Computed properties of HfScCoNi (Amm2)

HfScCoNi was modelled from HfZrCoNi (Amm2) by replacing Zr by Sc.

How was it computed?
Structure relaxed by r2SCAN in a DFT program. Relaxed separately: the hybrid HSE06, PBEsol and the machine-learned potential SevenNet-0.

Computing times, on virtual CPUs of a shared AMD EPYC server
Method | k-points | One run
r2SCAN | 10×13×13 | 2.1 min on 1 CPU
PBEsol | 10×13×13 | 94 s on 1 CPU
r2SCAN+rVV10 | 10×13×13 | 73 s on 1 CPU
HSE06 | 8×11×11 | 54 s on 8 CPUs
SevenNet-0 | n/a | under 1 s on 1 CPU
One run is the wall time to compute the 4-atom cell from scratch, at fixed geometry with those k-points, plus any analysis of its bands, orbitals and charges, which differs between methods.

The properties listed below are for a state with no moment on Co or Ni. The Fermi velocity is from interpolated bands, which at times puts it 10 to 20% too low. HSE06 tends to make a metal's bands too wide and its moments too large, so a GGA is often nearer to measurement. The density of states is a broadened average over interpolated bands, and can be 20% or more from the value at the Fermi level itself.

Where are the atoms?
data_HfScCoNi
_symmetry_space_group_name_H-M 'Amm2'
_symmetry_Int_Tables_number 38
_cell_length_a 4.247
_cell_length_b 3.188
_cell_length_c 9.328
_cell_angle_alpha 90
_cell_angle_beta 90
_cell_angle_gamma 90
loop_
_atom_site_label
_atom_site_fract_x
_atom_site_fract_y
_atom_site_fract_z
Co1 0 0 0.7231
Ni1 0.5 0 0.5588
Sc1 0.5 0 0.281
Hf1 0 0 0.0012

What is known of its stability?
At 0 K, r2SCAN finds no imaginary vibration at the zone centre, though SevenNet-0 finds it unstable, with imaginary vibration in a supercell of 64 atoms (down to 31i cm⁻¹).

What does the calculation predict?
Property | r2SCAN | HSE06 | PBEsol | SevenNet-0
Formation energy (eV/atom) | −0.316 | −0.248 | −0.401 | −0.446
Volume per atom (Å³) | 15.78 | 15.76 | 15.49 | 16.21
Bulk modulus (GPa) | n/a | 135 | 133 | 118
Density of states at E_F (states/eV per atom) | 0.75 | 0.45 | 0.80 | n/a
Shear modulus (GPa) | n/a | 47 | 37 | 16
Debye temperature from elasticity (K) | n/a | 306 | 271 | 184
Highest phonon at Γ (cm⁻¹) | 246 | 244 | 251 | 215
Mean Fermi velocity (10⁵ m/s) | 3.1 | 4.2 | 3.1 | n/a

It has no band gap in r2SCAN. It has none in HSE06 either.